Computed properties of Fe2Co6NiSi3 (I4/mmm)

The starting structure is that of Co2FeSi (Fm-3m), with 1/3 of the Fe replaced by Ni in one ordered arrangement.

Method
VASP relaxed the cell in PBEsol, with PBE PAW potentials (Si, Fe, Co, Ni), a 450 eV cutoff, Gaussian smearing of 0.1 eV. That geometry also served for r2SCAN (VASP). A copy was also relaxed with the machine-learned potential MACE-MPA-0.

Computing times, on virtual CPUs of a shared server
Method | k-points | One run
PBEsol (VASP) | 8×8×8 | 3.4 min on 4 CPUs
r2SCAN (VASP) | 8×8×8 | 7.4 min on 12 CPUs
MACE-MPA-0 | n/a | under 1 s on 1 CPU
One run is the wall time to compute the 12-atom cell from scratch, at fixed geometry with those k-points, plus any analysis of its bands, orbitals and charges, which differs between methods.

The density of states is a broadened average over interpolated bands, and can be 20% or more from the value at the Fermi level itself. The spins were started parallel, and another order may lie lower. The k-mesh alone can make changes of about 3% in the density of states, so its trend here is hardly resolved.

Structure
data_Fe2Co6NiSi3
_symmetry_space_group_name_H-M 'I4/mmm'
_symmetry_Int_Tables_number 139
_cell_length_a 3.921
_cell_length_b 3.921
_cell_length_c 16.452
_cell_angle_alpha 90
_cell_angle_beta 90
_cell_angle_gamma 90
loop_
_atom_site_label
_atom_site_fract_x
_atom_site_fract_y
_atom_site_fract_z
Si1 0 0 0.3357
Si2 0 0 0
Fe1 0 0 0.1656
Co1 0 0.5 0.0844
Co2 0 0.5 0.25
Ni1 0 0 0.5

Properties
Property | Method and value
Formation energy (eV/atom) | PBEsol gives −0.397, MACE-MPA-0 gives −0.337
Spin moment per atom (μB) | PBEsol gives 1.00, r2SCAN gives 1.21
Volume per atom (Å³) | PBEsol gives 10.54, MACE-MPA-0 gives 10.96
Bulk modulus (GPa) | MACE-MPA-0 gives 233
Density of states within 0.4 eV of E_F (states/eV per atom) | PBEsol gives 0.90, r2SCAN gives 0.42

It has no band gap in PBEsol.

Stability
At 0 K, MACE-MPA-0 finds no imaginary vibration in a supercell of 48 atoms.